Ga3Al2Bi2Sb3 (C2)

Ga3Al2Bi2Sb3 was built from Ga3Al2Sb5 (C2; itself made from GaSb by substitution) by replacing 40% of the Sb by Bi in an ordered pattern.

Method
The DFT code relaxed the cell in r2SCAN, with the DFT code's soft PAW datasets, plane waves to 500 eV, Gaussian smearing of 0.1 eV. A copy was also relaxed with the hybrid HSE06 and PBEsol.

Computing times, on virtual CPUs of a shared AMD EPYC server
Method | k-points | One run
r2SCAN | 6×6×6 | 2.4 min on 2 CPUs
PBEsol | 6×6×6 | 2.5 min on 1 CPU
r2SCAN+D4 | 6×6×6 | 2.2 min on 1 CPU
HSE06 | 6×6×6 | 89 s on 12 CPUs
One run is the wall time to compute the 10-atom cell from scratch, at fixed geometry with those k-points, plus any analysis of its bands, orbitals and charges, which differs between methods.

Spin-orbit coupling is left out of the properties listed below, though the crystal holds Bi and Sb.

Properties
Property | Method and value
Band gap (eV) | r2SCAN gives 0.25, HSE06 gives 0.50, PBEsol gives 0.00
Formation energy (eV/atom) | r2SCAN gives −0.146, HSE06 gives −0.166, PBEsol gives −0.035
Volume per atom (Å³) | r2SCAN gives 30.24, HSE06 gives 30.21, PBEsol gives 29.96
Harmonic-mean electron mass (m_e) | HSE06 gives 0.025
Harmonic-mean hole mass (m_e) | HSE06 gives 0.06

The r2SCAN gap is so narrow that the bands may be crossed or inverted.

Stability
At 0 K, r2SCAN finds no imaginary vibration at the zone centre. Its r2SCAN energy of mixing from Ga3Al2Sb5 and Ga3Al2Bi5 in the C2 structure is +6 meV/atom.

Structure
The crystal is monoclinic (C2). Its primitive cell in fractional coordinates:
a, b, c = 7.633, 7.633, 9.848 Å; α, β, γ = 130.2°, 130.2°, 48.18°
Al 0.1941 0.9938 0.8957
Al 0.0062 0.8059 0.1043
Ga 0.7926 0.6046 0.3026
Ga 0.612 0.388 0.5
Ga 0.3954 0.2074 0.6974
Sb 0.353 0.647 0
Sb 0.9509 0.2536 0.4013
Sb 0.7464 0.0491 0.5987
Bi 0.1499 0.4503 0.2021
Bi 0.5497 0.8501 0.7979